Relaxed structures: Nb2WMoO8

Biaxial strain was applied to Nb2WMoO8 in the (100) plane. Positive strain is tensile. Indices refer to the conventional cell of the ordered crystal (C2/m). The atoms and the rest of the lattice relaxed, so that the only stress is the imposed one.

Nb2WMoO8 (C2/m), +0.8% biaxial strain in the (100) plane, spin-polarized, relaxed in PBE:
{"group": "C2/m", "cell": {"a": 9.842, "b": 5.692, "c": 5.012, "beta": 90.33}, "sites": [["Mo", "2d", 0, 0.5, 0.5], ["Nb", "4e", 0.25, 0.25, 0], ["O", "4i", 0.1406, 0.5, 0.7913], ["O", "4i", 0.1407, 0, 0.7819], ["O", "8j", 0.1066, 0.2427, 0.2926], ["W", "2c", 0, 0, 0.5]]}

Nb2WMoO8 (C2/m), +1.6% biaxial strain in the (100) plane, spin-polarized, relaxed in PBE:
{"group": "C2/m", "cell": {"a": 9.745, "b": 5.738, "c": 5.052, "beta": 90.32}, "sites": [["Mo", "2d", 0, 0.5, 0.5], ["Nb", "4e", 0.25, 0.25, 0], ["O", "4i", 0.1399, 0.5, 0.7949], ["O", "4i", 0.1403, 0, 0.7842], ["O", "8j", 0.1074, 0.242, 0.2953], ["W", "2c", 0, 0, 0.5]]}

Nb2WMoO8 (C2/m), +2.4% biaxial strain in the (100) plane, spin-polarized, relaxed in PBE:
{"group": "C2/m", "cell": {"a": 9.645, "b": 5.783, "c": 5.092, "beta": 90.31}, "sites": [["Mo", "2d", 0, 0.5, 0.5], ["Nb", "4e", 0.25, 0.25, 0], ["O", "4i", 0.1391, 0.5, 0.7989], ["O", "4i", 0.14, 0, 0.7867], ["O", "8j", 0.1083, 0.2413, 0.2981], ["W", "2c", 0, 0, 0.5]]}

Nb2WMoO8 (C2/m), +2.4% biaxial strain in the (100) plane, other dimensions held, spin-polarized, relaxed in PBE:
{"group": "C2/m", "cell": {"a": 9.937, "b": 5.783, "c": 5.092, "beta": 90.36}, "sites": [["Mo", "2d", 0, 0.5, 0.5], ["Nb", "4e", 0.25, 0.25, 0], ["O", "4i", 0.1416, 0, 0.7821], ["O", "4i", 0.1421, 0.5, 0.7942], ["O", "8j", 0.1055, 0.2411, 0.2937], ["W", "2c", 0, 0, 0.5]]}
